AcScSO6 (P312)

This crystal was built from AcScTeO6 (P312) by replacing Te by S.

The geometry is from r2SCAN (our DFT code, 590 eV cutoff) under symmetry constraints. Single-point runs followed with the hybrid HSE06 (our DFT code). Values from PBEsol (our DFT code) follow a separate relaxation.

Computing times, on virtual CPUs of a shared AMD EPYC server
Method | k-points | One run
r2SCAN (our DFT code) | 5×5×5 | 38 s on 1 CPU
PBEsol (our DFT code) | 5×5×5 | 20 s on 1 CPU
r2SCAN+D3(BJ) (our DFT code) | 5×5×5 | 19 s on 1 CPU
mTASK (VASP) | 5×5×5 | not given
HSE06 (our DFT code) | 3×3×3 | 57 s on 1 CPU
HSE12+SOC (our DFT code) | 3×3×3 | 13 min on 2 CPUs
HSE06+BSE (VASP) | 5×5×5 | not given
One run is the wall time to compute the 9-atom cell from scratch, at fixed geometry with those k-points, plus any analysis of its bands, orbitals and charges, which differs between methods. The time of a method with +BSE in its name includes its semilocal bands and screening, but not the run whose gap it borrows.

Spin-orbit coupling is left out of the properties listed below, though the crystal holds Ac. The formation energy's elemental references include the S8 molecule.

The crystal is trigonal (P312). Its primitive cell in POSCAR format:
AcScSO6
1.0
0 4.4212 2.5526
0 -4.4212 2.5526
5.1657 0 0
O Sc S Ac
6 1 1 1
Direct
0.3908 0.0736 0.8108
0.9264 0.3172 0.8108
0.6828 0.6092 0.8108
0.9264 0.6092 0.1892
0.6828 0.0736 0.1892
0.3908 0.3172 0.1892
0 0 0
0.6667 0.3333 0
0.3333 0.6667 0.5

Ac has 6 O at 2.52 Å; Sc has 6 O at 2.08 Å; S has 6 O at 1.68 Å.

At 0 K, r2SCAN finds no imaginary vibration at the zone centre, though the machine-learned potential SevenNet-0+D3(BJ) finds it unstable, with imaginary vibration at the zone centre (down to 35i cm⁻¹).

Property | r2SCAN | HSE06 | PBEsol
Band gap (eV) | 3.10 | 4.30 | 2.55
Formation energy (eV/atom) | −2.525 | n/a | −2.434
Volume per atom (Å³) | 12.95 | n/a | 12.79
Mean static permittivity | 17.7 | n/a | 18.7
Bulk modulus (GPa) | n/a | n/a | 146
Harmonic-mean electron mass (m_e) | 0.559 | n/a | 0.543

In r2SCAN the gap is direct; the valence edge is mainly O p. mTASK in the program VASP disagrees on the harmonic-mean electron mass, giving 0.800 m_e. Excitons were added by the Bethe-Salpeter equation (HSE06+BSE, in VASP), on r2SCAN bands moved rigidly to the gap of HSE06. The equation's k-mesh and limited bands can put its refractive index 5% off, or 10% near the absorption edge. HSE06's gap is often 1 to 3 eV too narrow in a wide-gap crystal, and about 1 eV in a thin film, which puts the excitons too low by as much, and an index up to 15% too high. In HSE06+BSE, the mean refractive index at 589 nm is 1.97.